Relaxed structures: Sr3Hf2O7

In Sr3Hf2O7, one O atom in 14 (site 2 of 3) was replaced by P or S. All runs used one cell of 24 atoms, in which the atoms and the lattice relaxed.

Sr3Hf2O7 (Ccce), relaxed in r2SCAN:
{"group": "Ccce", "origin": 2, "cell": {"a": 5.729, "b": 21.285, "c": 5.728}, "sites": [["Hf", "8f", 0, 0.1517, 0.25], ["O", "4a", 0, 0.25, 0.25], ["O", "8f", 0, 0.0537, 0.25], ["O", "16i", 0.1992, 0.1532, 0.5508], ["Sr", "4b", 0, 0.25, 0.75], ["Sr", "8f", 0, 0.0615, 0.75]]}

Sr3Hf2O7 (Ccce), relaxed in PBEsol:
{"group": "Ccce", "origin": 2, "cell": {"a": 5.7, "b": 21.199, "c": 5.7}, "sites": [["Hf", "8f", 0, 0.1515, 0.25], ["O", "4a", 0, 0.25, 0.25], ["O", "8f", 0, 0.0534, 0.25], ["O", "16i", 0.1957, 0.1531, 0.5543], ["Sr", "4b", 0, 0.25, 0.75], ["Sr", "8f", 0, 0.0614, 0.75]]}

Sr3Hf2O7 (Ccce), relaxed in r2SCAN+D3(BJ):
{"group": "Ccce", "origin": 2, "cell": {"a": 5.709, "b": 21.244, "c": 5.709}, "sites": [["Hf", "8f", 0, 0.1516, 0.25], ["O", "4a", 0, 0.25, 0.25], ["O", "8f", 0, 0.0536, 0.25], ["O", "16i", 0.1982, 0.1532, 0.5518], ["Sr", "4b", 0, 0.25, 0.75], ["Sr", "8f", 0, 0.0614, 0.75]]}

P substituting for O (site 2 of 3) in Sr3Hf2O7 (Ccce), 1 in 14, relaxed in r2SCAN:
24
Lattice="-0.0119 0 -5.758 -5.7622 0 -0.0119 2.8811 11.0495 0.0059" pbc="T T T"
O -4.573 2.006 -4.576
O 1.729 9.012 -4.619
O -1.701 2.163 -4.072
O -1.144 9.028 -4.021
O -0.006 0.011 -2.879
Sr -2.887 0.066 -2.885
Hf -0.006 2.121 -2.879
Sr -2.887 4.213 -2.885
O -0.006 4.211 -2.879
O -2.887 6.826 -2.885
Sr -0.006 6.895 -2.879
Hf -2.887 8.935 -2.885
O -4.073 2.163 -1.698
O 1.132 9.028 -1.737
O -1.201 2.006 -1.194
O -1.741 9.012 -1.139
O -2.881 0.078 -0.006
Hf -2.881 2.188 -0.006
Sr 0 3.767 0
O -2.881 4.246 -0.006
P 0 6.521 0
Sr -2.881 6.893 -0.006
Hf 0 9.124 0
Sr -2.881 11.031 -0.006

P substituting for O (site 2 of 3) in Sr3Hf2O7 (Ccce), 1 in 14, relaxed in PBEsol:
24
Lattice="-0.0123 0 -5.7245 -5.7292 0 -0.0123 2.8646 10.9935 0.0062" pbc="T T T"
O -4.571 1.99 -4.574
O 1.737 8.958 -4.61
O -1.717 2.165 -4.023
O -1.119 8.976 -3.979
O -0.006 0.01 -2.862
Sr -2.871 0.065 -2.868
Hf -0.006 2.114 -2.862
Sr -2.871 4.201 -2.868
O -0.006 4.202 -2.862
O -2.871 6.779 -2.868
Sr -0.006 6.851 -2.862
Hf -2.871 8.879 -2.868
O -4.025 2.165 -1.713
O 1.106 8.976 -1.746
O -1.171 1.99 -1.163
O -1.749 8.958 -1.114
O -2.865 0.081 -0.006
Hf -2.865 2.185 -0.006
Sr 0 3.757 0
O -2.865 4.24 -0.006
P 0 6.489 0
Sr -2.865 6.851 -0.006
Hf 0 9.074 0
Sr -2.865 10.971 -0.006

P substituting for O (site 2 of 3) in Sr3Hf2O7 (Ccce), 1 in 14, relaxed in r2SCAN+D3(BJ):
24
Lattice="-0.012 0 -5.7386 -5.7428 0 -0.012 2.8714 11.0135 0.006" pbc="T T T"
O -4.562 1.997 -4.565
O 1.729 8.98 -4.609
O -1.701 2.161 -4.053
O -1.134 8.996 -4.001
O -0.006 0.011 -2.869
Sr -2.877 0.066 -2.875
Hf -0.006 2.116 -2.869
Sr -2.877 4.207 -2.875
O -0.006 4.206 -2.869
O -2.877 6.795 -2.875
Sr -0.006 6.866 -2.869
Hf -2.877 8.902 -2.875
O -4.054 2.161 -1.698
O 1.122 8.996 -1.737
O -1.192 1.997 -1.186
O -1.741 8.98 -1.129
O -2.871 0.079 -0.006
Hf -2.871 2.184 -0.006
Sr 0 3.759 0
O -2.871 4.241 -0.006
P 0 6.498 0
Sr -2.871 6.865 -0.006
Hf 0 9.092 0
Sr -2.871 10.995 -0.006

S substituting for O (site 2 of 3) in Sr3Hf2O7 (Ccce), 1 in 14, relaxed in r2SCAN:
24
Lattice="-0.0105 0 -5.7512 -5.7551 0 -0.0105 2.8775 10.9981 0.0053" pbc="T T T"
O -4.583 2.005 -4.587
O 1.726 8.95 -4.616
O -1.714 2.139 -4.052
O -1.14 8.96 -4.019
O -0.005 0.004 -2.876
Sr -2.883 0.067 -2.881
Hf -0.005 2.124 -2.876
Sr -2.883 4.195 -2.881
O -0.005 4.194 -2.876
O -2.883 6.783 -2.881
Sr -0.005 6.891 -2.876
Hf -2.883 8.89 -2.881
O -4.051 2.139 -1.709
O 1.13 8.96 -1.733
O -1.182 2.005 -1.175
O -1.736 8.95 -1.136
O -2.878 0.056 -0.005
Hf -2.878 2.186 -0.005
Sr 0 3.81 0
O -2.878 4.227 -0.005
S 0 6.497 0
Sr -2.878 6.891 -0.005
Hf 0 9.066 0
Sr -2.878 10.991 -0.005

S substituting for O (site 2 of 3) in Sr3Hf2O7 (Ccce), 1 in 14, relaxed in PBEsol:
24
Lattice="-0.0108 0 -5.7196 -5.7239 0 -0.0108 2.8619 10.9409 0.0054" pbc="T T T"
O -4.581 1.99 -4.585
O 1.735 8.896 -4.609
O -1.729 2.138 -4.006
O -1.115 8.908 -3.977
O -0.005 0.003 -2.86
Sr -2.867 0.066 -2.865
Hf -0.005 2.117 -2.86
Sr -2.867 4.179 -2.865
O -0.005 4.184 -2.86
O -2.867 6.736 -2.865
Sr -0.005 6.85 -2.86
Hf -2.867 8.835 -2.865
O -4.006 2.138 -1.724
O 1.104 8.908 -1.743
O -1.154 1.99 -1.146
O -1.745 8.896 -1.111
O -2.862 0.059 -0.005
Hf -2.862 2.181 -0.005
Sr 0 3.799 0
O -2.862 4.219 -0.005
S 0 6.464 0
Sr -2.862 6.849 -0.005
Hf 0 9.014 0
Sr -2.862 10.93 -0.005

S substituting for O (site 2 of 3) in Sr3Hf2O7 (Ccce), 1 in 14, relaxed in r2SCAN+D3(BJ):
24
Lattice="-0.0107 0 -5.7323 -5.7362 0 -0.0107 2.8681 10.9621 0.0053" pbc="T T T"
O -4.573 1.997 -4.576
O 1.726 8.918 -4.606
O -1.714 2.137 -4.034
O -1.131 8.929 -3.999
O -0.005 0.004 -2.866
Sr -2.873 0.067 -2.872
Hf -0.005 2.119 -2.866
Sr -2.873 4.187 -2.872
O -0.005 4.189 -2.866
O -2.873 6.753 -2.872
Sr -0.005 6.861 -2.866
Hf -2.873 8.857 -2.872
O -4.033 2.137 -1.709
O 1.12 8.929 -1.733
O -1.174 1.997 -1.167
O -1.736 8.918 -1.127
O -2.868 0.058 -0.005
Hf -2.868 2.181 -0.005
Sr 0 3.801 0
O -2.868 4.222 -0.005
S 0 6.474 0
Sr -2.868 6.861 -0.005
Hf 0 9.034 0
Sr -2.868 10.954 -0.005
